Computed properties of PdRh2Ga3 (P4/mmm)

This crystal was derived from IrRh2Ga3 (P4/mmm) by replacing Ir by Pd.

We optimised the atoms and lattice with plane-wave r2SCAN in our DFT code, keeping the symmetry. For comparison we relaxed it with PBEsol (our DFT code).

Computing times, on virtual CPUs of a shared AMD EPYC server
Method | k-points | One run
r2SCAN (our DFT code) | 12×12×4 | 50 s on 1 CPU
PBEsol (our DFT code) | 12×12×4 | 31 s on 1 CPU
rSCAN (VASP) | 12×12×4 | not given
HSE06 (our DFT code) | 10×10×3 | 36 s on 4 CPUs
PBEsol+DMFT (w2dynamics) | 16×16×6 | not given
One run is the wall time to compute the 6-atom cell from scratch, at fixed geometry with those k-points, plus any analysis of its bands, orbitals and charges, which differs between methods. DMFT's k-points and times are for primitive cells, which can have fewer atoms, and one run covers its bands and all the iterations of its loop.

The plasma energy is the unscreened one, from the bands' slopes on the Fermi surface, which was sampled on a fine grid of its own, and not on the k-mesh. It is not the plasmon's energy, which is shifted by transitions between bands. Among metals that have been measured, Drude fits to optical data mostly come within 10% of such values for simple and noble metals. They are up to about 40% lower for transition metals and their compounds, and lower still for strongly correlated ones. The mean over directions is a root mean square. The resistivity is only the part that phonons cause in a perfect, ordered crystal, by the Boltzmann equation with harmonic phonons and no thermal expansion. In tests, half of 74 compounds measured 1.1 to 2 times r2SCAN's value, or 1.2 to 2.1 times PBEsol's, in part from their defects. A quarter measured more, carbides often several times as much, and a few about a third less than was computed. The mean over directions is the inverse of the mean conductivity, and is near a polycrystal's value.

Tetragonal, P4/mmm (No. 123), with a = 2.930 Å, c = 9.713 Å
Ga 1d (1/2, 1/2, 1/2), 2h (1/2, 1/2, 0.176)
Rh 2g (0, 0, 0.338)
Pd 1a (0, 0, 0)

Property | r2SCAN | PBEsol
Formation energy (eV/atom) | −0.661 | −0.662
Volume per atom (Å³) | 13.90 | 13.76
Resistivity from phonons at 300 K (mean over directions), in μΩ cm | n/a | 26.1
Drude plasma energy (mean over directions), in eV | 5.16 | 5.07

It has no band gap in r2SCAN. It has none in HSE06 either. The hybrid HSE06 in our DFT code disagrees on the formation energy, giving −0.852 eV/atom. Dynamical mean-field theory (PBEsol+DMFT in w2dynamics; U = 5.1 eV and J = 0.7 eV on Pd d; U = 4.5 eV and J = 0.67 eV on Rh d) describes the paramagnet at 600 K. Such results depend on U and J. The paramagnet is a Fermi liquid. It has a mass enhancement of 1.1 and no large unscreened d moment.

At 0 K, r2SCAN finds an imaginary vibration in a supercell of 192 atoms, which may only come from too few k-points, though PBEsol finds no imaginary vibration in a supercell of 192 atoms.